Computed properties of PbSc2SnO6 (P4/mmm)

This crystal was derived from PbTi2SnO6 (P4/mmm; itself made from PbTiO3 by substitution) by replacing Ti by Sc.

How was it computed?
The DFT code relaxed the cell in PBEsol, with the DFT code's soft PAW datasets, plane waves to 420 eV, Gaussian smearing of 0.1 eV. A copy was also relaxed with the machine-learned potential PET-OMat-S.

Computing times, on virtual CPUs of a shared Intel Xeon (Granite Rapids) server
Method | k-points | One run
PBEsol | 8×8×4 | 48 s on 1 CPU
PET-OMat-S | n/a | under 1 s on 1 CPU
One run is the wall time to compute the 10-atom cell from scratch, at fixed geometry with those k-points, plus any analysis of its bands, orbitals and charges, which differs between methods.

A machine-learned potential finds that this structure, once disturbed, distorts and gains at least 428 meV per atom. The density of states is a broadened average over interpolated bands, and can be 20% or more from the value at the Fermi level itself.

What does the calculation predict?
Formation energy (eV/atom): PBEsol gives −1.970
Volume per atom (Å³): PBEsol gives 13.04, PET-OMat-S gives 13.78
Density of states at E_F (states/eV per atom): PBEsol gives 0.63

It has no band gap in PBEsol, and the states at the Fermi level are mainly O p.

What is known of its stability?
At 0 K, PET-OMat-S finds it unstable, with imaginary vibration at the zone centre (down to 188i cm⁻¹).

Where are the atoms?
The crystal is tetragonal (P4/mmm). Its primitive cell in JSON:
{"lattice_angstrom": [[4.0143, 0.0, 0.0], [0.0, 4.0143, 0.0], [0.0, 0.0, 8.0933]], "species": ["O", "O", "O", "O", "O", "O", "Sc", "Sc", "Sn", "Pb"], "fractional": [[0.5, 0.5, 0.0], [0.5, 0.0, 0.7108], [0.0, 0.5, 0.7108], [0.5, 0.5, 0.5], [0.5, 0.0, 0.2892], [0.0, 0.5, 0.2892], [0.5, 0.5, 0.7455], [0.5, 0.5, 0.2545], [0.0, 0.0, 0.5], [0.0, 0.0, 0.0]]}